Computed properties of AuCuIn2 (P3m1)

The starting structure is that of Cu (P6_3/mmc), with 1/2 of the Cu replaced by In and 1/4 of the Cu replaced by Au in one ordered arrangement.

Method
PBEsol: plane-wave DFT (VASP), gave the structure

Computing times, on virtual CPUs of a shared Intel Xeon server
Method | k-points | One run
PBEsol (VASP) | 13×13×4 | 69 s on 1 CPU
r2SCAN+rVV10 (VASP) | 13×13×4 | 7.3 min on 1 CPU
One run is the wall time to compute the 4-atom cell from scratch, at fixed geometry with those k-points, plus any analysis of its bands, orbitals and charges, which differs between methods.

A machine-learned potential finds that this structure, once disturbed, distorts and gains at least 124 meV per atom. The Fermi velocity is from interpolated bands, which at times puts it 10 to 20% too low. The density of states is a broadened average over interpolated bands, and can be 20% or more from the value at the Fermi level itself.

Properties
Property | PBEsol
Formation energy (eV/atom) | 0.084
Volume per atom (Å³) | 19.41
Density of states at E_F (states/eV per atom) | 0.40
Mean Fermi velocity (10⁵ m/s) | 8.2

It has no band gap in PBEsol. With 17×17×6 k-points in place of 13×13×4, PBEsol gives a mean Fermi velocity of 9.1 × 10⁵ m/s. The machine-learned potential MACE-MPA-0 has no result, as its cell changes shape by over a third as it relaxes.

Stability
In PBEsol it is unstable against its elements.

Structure
data_AuCuIn2
_symmetry_space_group_name_H-M 'P3m1'
_symmetry_Int_Tables_number 156
_cell_length_a 3.204
_cell_length_b 3.204
_cell_length_c 8.734
_cell_angle_alpha 90
_cell_angle_beta 90
_cell_angle_gamma 120
loop_
_atom_site_label
_atom_site_fract_x
_atom_site_fract_y
_atom_site_fract_z
Cu1 0 0 0.9869
In1 0.3333 0.6667 0.2122
In2 0 0 0.5232
Au1 0.6667 0.3333 0.7777